Relaxed structures: Fe3Ga

In Fe3Ga, one Ga atom in 8 was replaced by Mn or Ni. All runs used one cell of 32 atoms, in which the atoms and the lattice relaxed.

Mn substituting for Ga in Fe3Ga (Fm-3m), 1 in 8, spin-polarized, relaxed in r2SCAN:
{"group": "Fm-3m", "cell": {"a": 11.596}, "sites": [["Fe", "8c", 0.25, 0.25, 0.25], ["Fe", "24e", 0, 0, 0.2471], ["Fe", "32f", 0.1233, 0.1233, 0.3767], ["Fe", "32f", 0.1253, 0.1253, 0.1253], ["Ga", "4a", 0, 0, 0], ["Ga", "24d", 0, 0.25, 0.25], ["Mn", "4b", 0, 0, 0.5]]}

Mn substituting for Ga in Fe3Ga (Fm-3m), 1 in 8, spin-polarized, relaxed in PBEsol:
{"group": "Fm-3m", "cell": {"a": 11.307}, "sites": [["Fe", "8c", 0.25, 0.25, 0.25], ["Fe", "24e", 0, 0, 0.2487], ["Fe", "32f", 0.1211, 0.1211, 0.3789], ["Fe", "32f", 0.1248, 0.1248, 0.1248], ["Ga", "4a", 0, 0, 0], ["Ga", "24d", 0, 0.25, 0.25], ["Mn", "4b", 0, 0, 0.5]]}

Ni substituting for Ga in Fe3Ga (Fm-3m), 1 in 8, spin-polarized, relaxed in r2SCAN:
{"group": "Fm-3m", "cell": {"a": 11.582}, "sites": [["Fe", "8c", 0.25, 0.25, 0.25], ["Fe", "24e", 0, 0, 0.2467], ["Fe", "32f", 0.1215, 0.1215, 0.3785], ["Fe", "32f", 0.1252, 0.1252, 0.1252], ["Ga", "4a", 0, 0, 0], ["Ga", "24d", 0, 0.25, 0.25], ["Ni", "4b", 0, 0, 0.5]]}

Ni substituting for Ga in Fe3Ga (Fm-3m), 1 in 8, spin-polarized, relaxed in PBEsol:
{"group": "Fm-3m", "cell": {"a": 11.322}, "sites": [["Fe", "8c", 0.25, 0.25, 0.25], ["Fe", "24e", 0, 0, 0.2499], ["Fe", "32f", 0.1233, 0.1233, 0.3767], ["Fe", "32f", 0.1252, 0.1252, 0.1252], ["Ga", "4a", 0, 0, 0], ["Ga", "24d", 0, 0.25, 0.25], ["Ni", "4b", 0, 0, 0.5]]}
